Relaxed structures: GaAl2As2Sb

Biaxial strain was applied to GaAl2As2Sb in the (010) plane. Positive strain is tensile. Indices refer to the conventional cell of the ordered crystal (Imm2). The atoms and the rest of the lattice relaxed, so that the only stress is the imposed one.

GaAl2As2Sb (Imm2), relaxed in r2SCAN (VASP):
{"group": "Imm2", "cell": {"a": 4.128, "b": 12.384, "c": 5.827}, "sites": [["Al", "4d", 0, 0.324, 0.0126], ["As", "4d", 0, 0.1685, 0.7491], ["Ga", "2a", 0, 0, 0.9762], ["Sb", "2b", 0, 0.5, 0.7503]]}

GaAl2As2Sb (Imm2), relaxed in BEEF-vdW (VASP):
{"group": "Imm2", "cell": {"a": 4.184, "b": 12.56, "c": 5.911}, "sites": [["Al", "4d", 0, 0.324, 0.9879], ["As", "4d", 0, 0.1691, 0.2517], ["Ga", "2a", 0, 0, 0.0232], ["Sb", "2b", 0, 0.5, 0.2476]]}

GaAl2As2Sb (Imm2), relaxed in LDA (Quantum ESPRESSO):
{"group": "Imm2", "cell": {"a": 4.09, "b": 12.254, "c": 5.767}, "sites": [["Al", "4d", 0, 0.3243, 0.0123], ["As", "4d", 0, 0.168, 0.7494], ["Ga", "2a", 0, 0, 0.9769], ["Sb", "2b", 0, 0.5, 0.7498]]}

GaAl2As2Sb (Imm2), relaxed in r2SCAN+D4 (VASP):
{"group": "Imm2", "cell": {"a": 4.114, "b": 12.337, "c": 5.805}, "sites": [["Al", "4d", 0, 0.3239, 0.0127], ["As", "4d", 0, 0.1685, 0.749], ["Ga", "2a", 0, 0, 0.9762], ["Sb", "2b", 0, 0.5, 0.7505]]}

GaAl2As2Sb (Imm2), relaxed in PBEsol+D3(BJ) (SIESTA):
{"group": "Imm2", "cell": {"a": 4.114, "b": 12.325, "c": 5.797}, "sites": [["Al", "4d", 0, 0.3242, 0.0122], ["As", "4d", 0, 0.1683, 0.7487], ["Ga", "2a", 0, 0, 0.977], ["Sb", "2b", 0, 0.5, 0.7511]]}

GaAl2As2Sb (Imm2), +1.2% biaxial strain in the (010) plane, relaxed in r2SCAN (VASP):
{"group": "Imm2", "cell": {"a": 4.177, "b": 12.303, "c": 5.897}, "sites": [["Al", "4d", 0, 0.324, 0.9863], ["As", "4d", 0, 0.1687, 0.2518], ["Ga", "2a", 0, 0, 0.0225], ["Sb", "2b", 0, 0.5, 0.2513]]}

GaAl2As2Sb (Imm2), +1.2% biaxial strain in the (010) plane, relaxed in PBEsol (VASP):
{"group": "Imm2", "cell": {"a": 4.177, "b": 12.282, "c": 5.89}, "sites": [["Al", "4d", 0, 0.3241, 0.9862], ["As", "4d", 0, 0.1683, 0.2517], ["Ga", "2a", 0, 0, 0.0221], ["Sb", "2b", 0, 0.5, 0.252]]}

GaAl2As2Sb (Imm2), +1.2% biaxial strain in the (010) plane, relaxed in BEEF-vdW (VASP):
{"group": "Imm2", "cell": {"a": 4.235, "b": 12.483, "c": 5.982}, "sites": [["Al", "4d", 0, 0.324, 0.9868], ["As", "4d", 0, 0.1693, 0.2526], ["Ga", "2a", 0, 0, 0.0219], ["Sb", "2b", 0, 0.5, 0.2492]]}

GaAl2As2Sb (Imm2), +1.2% biaxial strain in the (010) plane, relaxed in LDA (Quantum ESPRESSO):
{"group": "Imm2", "cell": {"a": 4.14, "b": 12.168, "c": 5.836}, "sites": [["Al", "4d", 0, 0.3244, 0.0136], ["As", "4d", 0, 0.1683, 0.7484], ["Ga", "2a", 0, 0, 0.9782], ["Sb", "2b", 0, 0.5, 0.7479]]}

GaAl2As2Sb (Imm2), +1.2% biaxial strain in the (010) plane, relaxed in r2SCAN+D4 (VASP):
{"group": "Imm2", "cell": {"a": 4.164, "b": 12.257, "c": 5.875}, "sites": [["Al", "4d", 0, 0.324, 0.9862], ["As", "4d", 0, 0.1687, 0.252], ["Ga", "2a", 0, 0, 0.0224], ["Sb", "2b", 0, 0.5, 0.2512]]}

GaAl2As2Sb (Imm2), +1.2% biaxial strain in the (010) plane, relaxed in PBEsol+D3(BJ) (SIESTA):
{"group": "Imm2", "cell": {"a": 4.163, "b": 12.235, "c": 5.867}, "sites": [["Al", "4d", 0, 0.3243, 0.0136], ["As", "4d", 0, 0.1686, 0.7475], ["Ga", "2a", 0, 0, 0.9786], ["Sb", "2b", 0, 0.5, 0.7492]]}

GaAl2As2Sb (Imm2), +2.4% biaxial strain in the (010) plane, relaxed in r2SCAN (VASP):
{"group": "Imm2", "cell": {"a": 4.227, "b": 12.234, "c": 5.967}, "sites": [["Al", "4d", 0, 0.3241, 0.0145], ["As", "4d", 0, 0.1689, 0.7475], ["Ga", "2a", 0, 0, 0.9788], ["Sb", "2b", 0, 0.5, 0.7473]]}

GaAl2As2Sb (Imm2), +2.4% biaxial strain in the (010) plane, relaxed in PBEsol (VASP):
{"group": "Imm2", "cell": {"a": 4.226, "b": 12.206, "c": 5.959}, "sites": [["Al", "4d", 0, 0.3242, 0.9852], ["As", "4d", 0, 0.1686, 0.2525], ["Ga", "2a", 0, 0, 0.021], ["Sb", "2b", 0, 0.5, 0.2536]]}

GaAl2As2Sb (Imm2), +2.4% biaxial strain in the (010) plane, relaxed in BEEF-vdW (VASP):
{"group": "Imm2", "cell": {"a": 4.285, "b": 12.416, "c": 6.052}, "sites": [["Al", "4d", 0, 0.3241, 0.014], ["As", "4d", 0, 0.1696, 0.7467], ["Ga", "2a", 0, 0, 0.9791], ["Sb", "2b", 0, 0.5, 0.7495]]}

GaAl2As2Sb (Imm2), +2.4% biaxial strain in the (010) plane, relaxed in LDA (Quantum ESPRESSO):
{"group": "Imm2", "cell": {"a": 4.189, "b": 12.091, "c": 5.905}, "sites": [["Al", "4d", 0, 0.3245, 0.0146], ["As", "4d", 0, 0.1685, 0.7476], ["Ga", "2a", 0, 0, 0.9794], ["Sb", "2b", 0, 0.5, 0.7462]]}

GaAl2As2Sb (Imm2), +2.4% biaxial strain in the (010) plane, relaxed in r2SCAN+D4 (VASP):
{"group": "Imm2", "cell": {"a": 4.213, "b": 12.186, "c": 5.944}, "sites": [["Al", "4d", 0, 0.324, 0.0146], ["As", "4d", 0, 0.1688, 0.7472], ["Ga", "2a", 0, 0, 0.9791], ["Sb", "2b", 0, 0.5, 0.7474]]}

GaAl2As2Sb (Imm2), +2.4% biaxial strain in the (010) plane, relaxed in PBEsol+D3(BJ) (SIESTA):
{"group": "Imm2", "cell": {"a": 4.212, "b": 12.156, "c": 5.936}, "sites": [["Al", "4d", 0, 0.3244, 0.9853], ["As", "4d", 0, 0.1688, 0.2534], ["Ga", "2a", 0, 0, 0.0201], ["Sb", "2b", 0, 0.5, 0.2526]]}

GaAl2As2Sb (Imm2), +3.6% biaxial strain in the (010) plane, relaxed in r2SCAN (VASP):
{"group": "Imm2", "cell": {"a": 4.277, "b": 12.173, "c": 6.037}, "sites": [["Al", "4d", 0, 0.3242, 0.0152], ["As", "4d", 0, 0.1691, 0.747], ["Ga", "2a", 0, 0, 0.9797], ["Sb", "2b", 0, 0.5, 0.7461]]}

GaAl2As2Sb (Imm2), +3.6% biaxial strain in the (010) plane, relaxed in PBEsol (VASP):
{"group": "Imm2", "cell": {"a": 4.276, "b": 12.139, "c": 6.029}, "sites": [["Al", "4d", 0, 0.3243, 0.0156], ["As", "4d", 0, 0.1688, 0.7468], ["Ga", "2a", 0, 0, 0.98], ["Sb", "2b", 0, 0.5, 0.7451]]}

GaAl2As2Sb (Imm2), +3.6% biaxial strain in the (010) plane, relaxed in BEEF-vdW (VASP):
{"group": "Imm2", "cell": {"a": 4.335, "b": 12.358, "c": 6.123}, "sites": [["Al", "4d", 0, 0.3242, 0.0147], ["As", "4d", 0, 0.1698, 0.7462], ["Ga", "2a", 0, 0, 0.9798], ["Sb", "2b", 0, 0.5, 0.7484]]}

GaAl2As2Sb (Imm2), +3.6% biaxial strain in the (010) plane, relaxed in LDA (Quantum ESPRESSO):
{"group": "Imm2", "cell": {"a": 4.238, "b": 12.024, "c": 5.975}, "sites": [["Al", "4d", 0, 0.3246, 0.0155], ["As", "4d", 0, 0.1687, 0.747], ["Ga", "2a", 0, 0, 0.9803], ["Sb", "2b", 0, 0.5, 0.7448]]}

GaAl2As2Sb (Imm2), +3.6% biaxial strain in the (010) plane, relaxed in r2SCAN+D4 (VASP):
{"group": "Imm2", "cell": {"a": 4.263, "b": 12.126, "c": 6.014}, "sites": [["Al", "4d", 0, 0.3241, 0.0154], ["As", "4d", 0, 0.1691, 0.7467], ["Ga", "2a", 0, 0, 0.9797], ["Sb", "2b", 0, 0.5, 0.7461]]}

GaAl2As2Sb (Imm2), +3.6% biaxial strain in the (010) plane, relaxed in PBEsol+D3(BJ) (SIESTA):
{"group": "Imm2", "cell": {"a": 4.262, "b": 12.086, "c": 6.006}, "sites": [["Al", "4d", 0, 0.3245, 0.0156], ["As", "4d", 0, 0.169, 0.7459], ["Ga", "2a", 0, 0, 0.9809], ["Sb", "2b", 0, 0.5, 0.746]]}

GaAl2As2Sb (Imm2), +3.6% biaxial strain in the (010) plane, other dimensions held, relaxed in r2SCAN (VASP):
{"group": "Imm2", "cell": {"a": 4.277, "b": 12.384, "c": 6.037}, "sites": [["Al", "4d", 0, 0.3242, 0.0139], ["As", "4d", 0, 0.1689, 0.748], ["Ga", "2a", 0, 0, 0.979], ["Sb", "2b", 0, 0.5, 0.7472]]}

GaAl2As2Sb (Imm2), +3.6% biaxial strain in the (010) plane, other dimensions held, relaxed in PBEsol (VASP):
{"group": "Imm2", "cell": {"a": 4.276, "b": 12.369, "c": 6.029}, "sites": [["Al", "4d", 0, 0.3243, 0.0142], ["As", "4d", 0, 0.1685, 0.748], ["Ga", "2a", 0, 0, 0.9792], ["Sb", "2b", 0, 0.5, 0.7464]]}

GaAl2As2Sb (Imm2), +3.6% biaxial strain in the (010) plane, other dimensions held, relaxed in BEEF-vdW (VASP):
{"group": "Imm2", "cell": {"a": 4.335, "b": 12.56, "c": 6.123}, "sites": [["Al", "4d", 0, 0.3241, 0.0135], ["As", "4d", 0, 0.1696, 0.747], ["Ga", "2a", 0, 0, 0.9794], ["Sb", "2b", 0, 0.5, 0.7496]]}

GaAl2As2Sb (Imm2), +3.6% biaxial strain in the (010) plane, other dimensions held, relaxed in LDA (Quantum ESPRESSO):
{"group": "Imm2", "cell": {"a": 4.238, "b": 12.254, "c": 5.975}, "sites": [["Al", "4d", 0, 0.3246, 0.014], ["As", "4d", 0, 0.1684, 0.7482], ["Ga", "2a", 0, 0, 0.9795], ["Sb", "2b", 0, 0.5, 0.7462]]}

GaAl2As2Sb (Imm2), +3.6% biaxial strain in the (010) plane, other dimensions held, relaxed in r2SCAN+D4 (VASP):
{"group": "Imm2", "cell": {"a": 4.263, "b": 12.337, "c": 6.014}, "sites": [["Al", "4d", 0, 0.3242, 0.0141], ["As", "4d", 0, 0.1689, 0.7478], ["Ga", "2a", 0, 0, 0.9789], ["Sb", "2b", 0, 0.5, 0.7473]]}

GaAl2As2Sb (Imm2), +3.6% biaxial strain in the (010) plane, other dimensions held, relaxed in PBEsol+D3(BJ) (SIESTA):
{"group": "Imm2", "cell": {"a": 4.262, "b": 12.325, "c": 6.006}, "sites": [["Al", "4d", 0, 0.3246, 0.014], ["As", "4d", 0, 0.1687, 0.7473], ["Ga", "2a", 0, 0, 0.98], ["Sb", "2b", 0, 0.5, 0.7474]]}
